Magnetic moments of Cs2Rb3Fe3O6 (I-42d)

The starting structure is that of Rb5Fe3O6 (I-42d), with the Rb on one of its sites replaced by Cs.

Method
VASP relaxed the atoms and the lattice in PBE+U, with PBE PAW potentials (O, Fe_pv, Rb_sv, Cs_sv), a 520 eV cutoff, Gaussian smearing of 0.05 eV, U = 5.3 eV on Fe d and 4×4×4 k-points along the computed cell's own vectors. r2SCAN was run once at that geometry, with no U, from the same starting spins. The spins are collinear and spin–orbit coupling is left out, so no moment has an orbital part. An atom's moment is the part within a sphere round it, so the atoms' moments needn't add up to the cell's. In a test, such moments on V to Ni lay typically 0.2 to 0.4 μB from measured ordered moments. In a test, a search of spin orders like the one below ended with antiparallel spins for three in four known antiferromagnets, and with parallel ones for seven in eight ferromagnets.

Computing times, on virtual CPUs of a shared server
Method | k-points | Work | Runs | Total CPU time
PBE+U (VASP) | 4×4×4 | 1 cell of 28 atoms, relaxed | 6 | 9.5 h
r2SCAN (VASP) | 4×4×4 | 1 cell of 28 atoms, fixed geometry | 1 | 2.4 h
A total includes any relaxation, mostly from another method's geometry, and further runs for band edges, spin states, other properties or references, whose cells and meshes can differ.

The PBE+U formation energy is against the pure elements, each relaxed by the same method but with no U on Fe. It includes the fitted corrections of Wang et al. (2021) that the Materials Project uses: −0.687 eV for each O and −2.256 eV for each Fe. In a test on known compounds, such values lay typically 0.05 eV per atom from measured enthalpies, and over 0.18 in one case of ten. It doesn't show whether the crystal is stable against other compounds.

Results
Property | Method and value
Net spin moment of the 28-atom cell | PBE+U gives 6.00 μB, r2SCAN gives 6.00 μB
Formation energy | PBE+U gives −1.561 eV/atom
Volume | PBE+U gives 21.81 Å³ per atom

In PBE+U the state given has antiparallel spins that don't cancel, and a gap at the computed k-points. Its spins started with sizes of 5 μB on Fe. The crystal was first relaxed from a start with parallel spins, and two other patterns of signs were then tried at that geometry. The lower lay 131 meV per atom of Fe below the first state, so it was relaxed in its turn and is the one given. The first had parallel spins, with a net moment of 26.00 μB for this cell. An order that wasn't tried may lie lower. The relaxation kept the symmetry of the atoms and their starting spins. Any distortions of under 0.02 Å were then averaged out.

Structure
The crystal is tetragonal, I-42d (No. 122), with a = 8.976 Å, c = 15.161 Å. These and the sites are of the conventional cell, and the computed one has 28 atoms.

Element | Site | Position | Spin moment in PBE+U (μB) | Spin moment in r2SCAN (μB)
O | 16e | 0.0841, 0.1492, 0.4255 | −0.06 | −0.05
O | 8d | 0.0381, 3/4, 0.1250 | 0.08 | 0.16
Fe | 8d | 1/4, 0.2527, 0.3750 | 3.62 | 3.42
Fe | 4b | 0, 0, 1/2 | −4.11 | −3.83
Rb | 4a | 0, 0, 0 | 0.00 | −0.01
Rb | 8c | 0, 0, 0.2427 | 0.00 | −0.01
Cs | 8d | 0.2833, 1/4, 0.1250 | 0.00 | 0.00